Relaxed structures: In2Ga2P3As

In In2Ga2P3As, every Ga atom was replaced by B or Al. Each began in the structure of In2Ga2P3As, and the atoms and the lattice relaxed within its symmetry.

In2B2P3As (R3m), unstable to distortion according to a learned potential, relaxed in PBEsol (Quantum ESPRESSO):
{"group": "R3m", "cell": {"a": 3.567, "c": 39.046}, "sites": [["As", "3a", 0, 0, 0.5585], ["B", "3a", 0, 0, 0.0104], ["B", "3a", 0, 0, 0.7426], ["In", "3a", 0, 0, 0.264], ["In", "3a", 0, 0, 0.4923], ["P", "3a", 0, 0, 0.0606], ["P", "3a", 0, 0, 0.3291], ["P", "3a", 0, 0, 0.7924]]}

In2Al2P3As (R3m), relaxed in r2SCAN (VASP):
{"group": "R3m", "cell": {"a": 4.05, "c": 39.891}, "sites": [["Al", "3a", 0, 0, 0.0031], ["Al", "3a", 0, 0, 0.7472], ["As", "3a", 0, 0, 0.5617], ["In", "3a", 0, 0, 0.2546], ["In", "3a", 0, 0, 0.496], ["P", "3a", 0, 0, 0.0626], ["P", "3a", 0, 0, 0.3187], ["P", "3a", 0, 0, 0.8062]]}

In2Al2P3As (R3m), relaxed in PBEsol (Quantum ESPRESSO):
{"group": "R3m", "cell": {"a": 4.041, "c": 39.751}, "sites": [["Al", "3a", 0, 0, 0.2529], ["Al", "3a", 0, 0, 0.997], ["As", "3a", 0, 0, 0.4384], ["In", "3a", 0, 0, 0.504], ["In", "3a", 0, 0, 0.7453], ["P", "3a", 0, 0, 0.1937], ["P", "3a", 0, 0, 0.6813], ["P", "3a", 0, 0, 0.9373]]}

In2Al2P3As (R3m), held on the lattice of In2Ga2P3As, relaxed in r2SCAN (VASP):
{"group": "R3m", "cell": {"a": 4.047, "c": 39.925}, "sites": [["Al", "3a", 0, 0, 0.0031], ["Al", "3a", 0, 0, 0.7472], ["As", "3a", 0, 0, 0.5616], ["In", "3a", 0, 0, 0.2546], ["In", "3a", 0, 0, 0.4961], ["P", "3a", 0, 0, 0.0626], ["P", "3a", 0, 0, 0.3187], ["P", "3a", 0, 0, 0.8062]]}

In2Al2P3As (R3m), held on the lattice of In2Ga2P3As, relaxed in PBEsol (Quantum ESPRESSO):
{"group": "R3m", "cell": {"a": 4.031, "c": 39.775}, "sites": [["Al", "3a", 0, 0, 0.2529], ["Al", "3a", 0, 0, 0.997], ["As", "3a", 0, 0, 0.4384], ["In", "3a", 0, 0, 0.504], ["In", "3a", 0, 0, 0.7453], ["P", "3a", 0, 0, 0.1938], ["P", "3a", 0, 0, 0.6813], ["P", "3a", 0, 0, 0.9374]]}
